Relaxed structures: ZnS

In ZnS, one Zn atom in 24 (site 2 of 4) was replaced by Nb, Mo or Re. All runs used one cell of 48 atoms, in which the atoms and the lattice relaxed.

Nb substituting for Zn (site 2 of 4) in ZnS (P63mc), 1 in 24, spin-polarized, relaxed in r2SCAN:
{"group": "P31m", "cell": {"a": 6.62, "c": 24.991}, "sites": [["Nb", "1a", 0, 0, 0.1248], ["S", "1a", 0, 0, 0.2224], ["S", "1a", 0, 0, 0.4694], ["S", "1a", 0, 0, 0.843], ["S", "2b", "1/3", "2/3", 0.2189], ["S", "2b", "1/3", "2/3", 0.4698], ["S", "2b", "1/3", "2/3", 0.8433], ["S", "3c", 0, 0.3313, 0.9676], ["S", "3c", 0, 0.3335, 0.7184], ["S", "3c", 0, 0.3343, 0.3452], ["S", "3c", 0, 0.6568, 0.092], ["S", "3c", 0, 0.6668, 0.5941], ["Zn", "1a", 0, 0, 0.3759], ["Zn", "1a", 0, 0, 0.7492], ["Zn", "2b", "1/3", "2/3", 0.1252], ["Zn", "2b", "1/3", "2/3", 0.3767], ["Zn", "2b", "1/3", "2/3", 0.7495], ["Zn", "3c", 0, 0.3329, 0.8738], ["Zn", "3c", 0, 0.3335, 0.6249], ["Zn", "3c", 0, 0.3376, 0.2519], ["Zn", "3c", 0, 0.6634, 0.9978], ["Zn", "3c", 0, 0.667, 0.5007]]}

Nb substituting for Zn (site 2 of 4) in ZnS (P63mc), 1 in 24, spin-polarized, relaxed in PBEsol:
{"group": "P31m", "cell": {"a": 6.576, "c": 24.839}, "sites": [["Nb", "1a", 0, 0, 0.1248], ["S", "1a", 0, 0, 0.2216], ["S", "1a", 0, 0, 0.4693], ["S", "1a", 0, 0, 0.843], ["S", "2b", "1/3", "2/3", 0.219], ["S", "2b", "1/3", "2/3", 0.4698], ["S", "2b", "1/3", "2/3", 0.8433], ["S", "3c", 0, 0.3315, 0.9676], ["S", "3c", 0, 0.3335, 0.7185], ["S", "3c", 0, 0.3342, 0.3452], ["S", "3c", 0, 0.6592, 0.0921], ["S", "3c", 0, 0.6668, 0.5941], ["Zn", "1a", 0, 0, 0.3759], ["Zn", "1a", 0, 0, 0.7493], ["Zn", "2b", "1/3", "2/3", 0.1254], ["Zn", "2b", "1/3", "2/3", 0.3766], ["Zn", "2b", "1/3", "2/3", 0.7495], ["Zn", "3c", 0, 0.3329, 0.874], ["Zn", "3c", 0, 0.3335, 0.625], ["Zn", "3c", 0, 0.3372, 0.2518], ["Zn", "3c", 0, 0.6637, 0.9979], ["Zn", "3c", 0, 0.667, 0.5007]]}

Mo substituting for Zn (site 2 of 4) in ZnS (P63mc), 1 in 24, relaxed in r2SCAN:
{"group": "P31m", "cell": {"a": 6.605, "c": 24.948}, "sites": [["Mo", "1a", 0, 0, 0.1248], ["S", "1a", 0, 0, 0.2192], ["S", "1a", 0, 0, 0.4691], ["S", "1a", 0, 0, 0.8434], ["S", "2b", "1/3", "2/3", 0.2187], ["S", "2b", "1/3", "2/3", 0.4693], ["S", "2b", "1/3", "2/3", 0.8436], ["S", "3c", 0, 0.3318, 0.9682], ["S", "3c", 0, 0.3334, 0.7185], ["S", "3c", 0, 0.3337, 0.3445], ["S", "3c", 0, 0.6657, 0.0931], ["S", "3c", 0, 0.6667, 0.5939], ["Zn", "1a", 0, 0, 0.3755], ["Zn", "1a", 0, 0, 0.7497], ["Zn", "2b", "1/3", "2/3", 0.125], ["Zn", "2b", "1/3", "2/3", 0.3758], ["Zn", "2b", "1/3", "2/3", 0.7499], ["Zn", "3c", 0, 0.3331, 0.8747], ["Zn", "3c", 0, 0.3334, 0.625], ["Zn", "3c", 0, 0.3346, 0.2508], ["Zn", "3c", 0, 0.664, 0.9992], ["Zn", "3c", 0, 0.6668, 0.5003]]}

Mo substituting for Zn (site 2 of 4) in ZnS (P63mc), 1 in 24, relaxed in PBEsol:
{"group": "P31m", "cell": {"a": 6.563, "c": 24.787}, "sites": [["Mo", "1a", 0, 0, 0.1246], ["S", "1a", 0, 0, 0.2182], ["S", "1a", 0, 0, 0.4691], ["S", "1a", 0, 0, 0.8436], ["S", "2b", "1/3", "2/3", 0.2187], ["S", "2b", "1/3", "2/3", 0.4692], ["S", "2b", "1/3", "2/3", 0.8437], ["S", "3c", 0, 0.332, 0.9684], ["S", "3c", 0, 0.3334, 0.7186], ["S", "3c", 0, 0.3334, 0.3444], ["S", "3c", 0, 0.6667, 0.5939], ["S", "3c", 0, 0.6682, 0.0934], ["Zn", "1a", 0, 0, 0.3755], ["Zn", "1a", 0, 0, 0.7498], ["Zn", "2b", "1/3", "2/3", 0.1252], ["Zn", "2b", "1/3", "2/3", 0.3756], ["Zn", "2b", "1/3", "2/3", 0.7499], ["Zn", "3c", 0, 0.3332, 0.8748], ["Zn", "3c", 0, 0.3334, 0.625], ["Zn", "3c", 0, 0.3342, 0.2506], ["Zn", "3c", 0, 0.6643, 0.9993], ["Zn", "3c", 0, 0.6667, 0.5003]]}

Re substituting for Zn (site 2 of 4) in ZnS (P63mc), 1 in 24, spin-polarized, relaxed in r2SCAN:
{"group": "P31m", "cell": {"a": 6.588, "c": 25.002}, "sites": [["Re", "1a", 0, 0, 0.8702], ["S", "1a", 0, 0, 0.1567], ["S", "1a", 0, 0, 0.5314], ["S", "1a", 0, 0, 0.7769], ["S", "2b", "1/3", "2/3", 0.1567], ["S", "2b", "1/3", "2/3", 0.5306], ["S", "2b", "1/3", "2/3", 0.7825], ["S", "3c", 0, 0.3217, 0.9073], ["S", "3c", 0, 0.3331, 0.4063], ["S", "3c", 0, 0.6649, 0.6555], ["S", "3c", 0, 0.6666, 0.2817], ["S", "3c", 0, 0.6668, 0.0321], ["Zn", "1a", 0, 0, 0.2502], ["Zn", "1a", 0, 0, 0.625], ["Zn", "2b", "1/3", "2/3", 0.2501], ["Zn", "2b", "1/3", "2/3", 0.6236], ["Zn", "2b", "1/3", "2/3", 0.8768], ["Zn", "3c", 0, 0.3326, 0.4995], ["Zn", "3c", 0, 0.3333, 0.0011], ["Zn", "3c", 0, 0.66, 0.7489], ["Zn", "3c", 0, 0.6665, 0.3749], ["Zn", "3c", 0, 0.6667, 0.1253]]}

Re substituting for Zn (site 2 of 4) in ZnS (P63mc), 1 in 24, spin-polarized, relaxed in PBEsol:
{"group": "P31m", "cell": {"a": 6.551, "c": 24.792}, "sites": [["Re", "1a", 0, 0, 0.8749], ["S", "1a", 0, 0, 0.1562], ["S", "1a", 0, 0, 0.5312], ["S", "1a", 0, 0, 0.7825], ["S", "2b", "1/3", "2/3", 0.1562], ["S", "2b", "1/3", "2/3", 0.5311], ["S", "2b", "1/3", "2/3", 0.7816], ["S", "3c", 0, 0.3268, 0.9063], ["S", "3c", 0, 0.3333, 0.4062], ["S", "3c", 0, 0.6666, 0.656], ["S", "3c", 0, 0.6666, 0.2814], ["S", "3c", 0, 0.6671, 0.0313], ["Zn", "1a", 0, 0, 0.25], ["Zn", "1a", 0, 0, 0.6247], ["Zn", "2b", "1/3", "2/3", 0.2499], ["Zn", "2b", "1/3", "2/3", 0.6245], ["Zn", "2b", "1/3", "2/3", 0.8749], ["Zn", "3c", 0, 0.3333, 0.4998], ["Zn", "3c", 0, 0.3338, 0.0005], ["Zn", "3c", 0, 0.6656, 0.7497], ["Zn", "3c", 0, 0.6666, 0.3749], ["Zn", "3c", 0, 0.6668, 0.1249]]}
